Ir7Ru (P-6m2)

This crystal was modelled from Ru (P63/mmc) by replacing 87.5% of the Ru by Ir in an ordered pattern.

Structure relaxed by r2SCAN in the program VASP. Relaxed separately: the machine-learned potential PET-OMAD-S.

Computing times, on virtual CPUs of a shared Intel Xeon server
Method | k-points | One run
r2SCAN (VASP) | 10×9×9 | 4.7 min on 1 CPU
revTPSS (VASP) | 10×9×9 | 4.5 min on 1 CPU
OFR2 (VASP) | 10×9×9 | 2.3 min on 1 CPU
PET-OMAD-S | n/a | under 1 s on 1 CPU
One run is the wall time to compute the 8-atom cell from scratch, at fixed geometry with those k-points, plus any analysis of its bands, orbitals and charges, which differs between methods.

The thermal expansion is from quasi-harmonic theory to first order, for the perfect crystal. Against 74 measured crystals, r2SCAN's mean coefficient was typically 10% off, and one time in ten 30% or more. PBEsol's was no worse, at 9% and 21%. The phonons were computed in supercells, with k-meshes of their own and a smearing of 0.3 eV. The learned potential's expansion is only a rough guide: typically 10% off PBEsol's, and at times a third or more. A metal's electrons add a small part, which the learned potential leaves out. The heat capacity is that of harmonic phonons and any free electrons at the static lattice, with the work of expansion. Against 65 measured crystals, the heat capacity in r2SCAN or PBEsol was typically 1.5% off, and one time in ten 5% or more.

The crystal is hexagonal (P-6m2). Its primitive cell in POSCAR format:
Ir7Ru
1.0
0 0 4.4036
5.4661 0 0
2.7331 4.7338 0
Ir Ru
7 1
Direct
0.25 0.8328 0.3344
0.25 0.8328 0.8328
0.25 0.3333 0.3333
0.25 0.3344 0.8328
0.75 0.1666 0.1666
0.75 0.1666 0.6669
0.75 0.6669 0.1666
0.75 0.6667 0.6667

Property | r2SCAN | PET-OMAD-S
Formation energy (eV/atom) | 0.051 | 0.044
Volume per atom (Å³) | 14.24 | 13.94
Mean linear thermal expansion coefficient at 300 K (10⁻⁶/K) | 6.69 | 7.78
Heat capacity at constant pressure at 300 K (J/(K·mol of atoms)) | 25.1 | 24.3

It has no band gap in r2SCAN, and the states at the Fermi level are mainly Ir d.

At 0 K, r2SCAN finds no imaginary vibration at the zone centre. In r2SCAN it is unstable against its elements.